Relaxed structures: Fe2Co3

A uniaxial stress strained Fe2Co3 along [0001]. Positive strain is tensile. The atoms and the rest of the lattice relaxed, so that the only stress is the imposed one.

Fe2Co3 (P3m1), spin-polarized, relaxed in PBEsol (Quantum ESPRESSO):
{"group": "P3m1", "cell": {"a": 2.462, "c": 20.473}, "sites": [["Co", "1b", "1/3", "2/3", 0.0537], ["Co", "1b", "1/3", "2/3", 0.4484], ["Co", "1b", "1/3", "2/3", 0.8517], ["Co", "1c", "2/3", "1/3", 0.1497], ["Co", "1c", "2/3", "1/3", 0.3519], ["Co", "1c", "2/3", "1/3", 0.5448], ["Fe", "1b", "1/3", "2/3", 0.2513], ["Fe", "1b", "1/3", "2/3", 0.6458], ["Fe", "1c", "2/3", "1/3", 0.7507], ["Fe", "1c", "2/3", "1/3", 0.9521]]}

Fe2Co3 (P3m1), spin-polarized, relaxed in r2SCAN (VASP):
{"group": "P3m1", "cell": {"a": 2.483, "c": 21.083}, "sites": [["Co", "1b", "1/3", "2/3", 0.0559], ["Co", "1b", "1/3", "2/3", 0.4473], ["Co", "1b", "1/3", "2/3", 0.8519], ["Co", "1c", "2/3", "1/3", 0.149], ["Co", "1c", "2/3", "1/3", 0.3524], ["Co", "1c", "2/3", "1/3", 0.5435], ["Fe", "1b", "1/3", "2/3", 0.2505], ["Fe", "1b", "1/3", "2/3", 0.6455], ["Fe", "1c", "2/3", "1/3", 0.7496], ["Fe", "1c", "2/3", "1/3", 0.9544]]}

Fe2Co3 (P3m1), -1% uniaxial strain along [0001], spin-polarized, relaxed in PBEsol (Quantum ESPRESSO):
{"group": "P3m1", "cell": {"a": 2.468, "c": 20.269}, "sites": [["Co", "1b", "1/3", "2/3", 0.0533], ["Co", "1b", "1/3", "2/3", 0.4485], ["Co", "1b", "1/3", "2/3", 0.8517], ["Co", "1c", "2/3", "1/3", 0.1496], ["Co", "1c", "2/3", "1/3", 0.3518], ["Co", "1c", "2/3", "1/3", 0.5452], ["Fe", "1b", "1/3", "2/3", 0.2512], ["Fe", "1b", "1/3", "2/3", 0.6462], ["Fe", "1c", "2/3", "1/3", 0.751], ["Fe", "1c", "2/3", "1/3", 0.9517]]}

Fe2Co3 (P3m1), -1% uniaxial strain along [0001], spin-polarized, relaxed in r2SCAN (VASP):
{"group": "P3m1", "cell": {"a": 2.488, "c": 20.876}, "sites": [["Co", "1b", "1/3", "2/3", 0.0558], ["Co", "1b", "1/3", "2/3", 0.4477], ["Co", "1b", "1/3", "2/3", 0.8517], ["Co", "1c", "2/3", "1/3", 0.1491], ["Co", "1c", "2/3", "1/3", 0.3526], ["Co", "1c", "2/3", "1/3", 0.5435], ["Fe", "1b", "1/3", "2/3", 0.2507], ["Fe", "1b", "1/3", "2/3", 0.6454], ["Fe", "1c", "2/3", "1/3", 0.7494], ["Fe", "1c", "2/3", "1/3", 0.9541]]}

Fe2Co3 (P3m1), -2% uniaxial strain along [0001], spin-polarized, relaxed in PBEsol (Quantum ESPRESSO):
{"group": "P3m1", "cell": {"a": 2.474, "c": 20.065}, "sites": [["Co", "1b", "1/3", "2/3", 0.0529], ["Co", "1b", "1/3", "2/3", 0.4486], ["Co", "1b", "1/3", "2/3", 0.8516], ["Co", "1c", "2/3", "1/3", 0.1494], ["Co", "1c", "2/3", "1/3", 0.3517], ["Co", "1c", "2/3", "1/3", 0.5456], ["Fe", "1b", "1/3", "2/3", 0.251], ["Fe", "1b", "1/3", "2/3", 0.6465], ["Fe", "1c", "2/3", "1/3", 0.7514], ["Fe", "1c", "2/3", "1/3", 0.9513]]}

Fe2Co3 (P3m1), -2% uniaxial strain along [0001], spin-polarized, relaxed in r2SCAN (VASP):
{"group": "P3m1", "cell": {"a": 2.494, "c": 20.665}, "sites": [["Co", "1b", "1/3", "2/3", 0.0557], ["Co", "1b", "1/3", "2/3", 0.4479], ["Co", "1b", "1/3", "2/3", 0.8516], ["Co", "1c", "2/3", "1/3", 0.1492], ["Co", "1c", "2/3", "1/3", 0.3527], ["Co", "1c", "2/3", "1/3", 0.5434], ["Fe", "1b", "1/3", "2/3", 0.251], ["Fe", "1b", "1/3", "2/3", 0.6452], ["Fe", "1c", "2/3", "1/3", 0.7493], ["Fe", "1c", "2/3", "1/3", 0.9539]]}
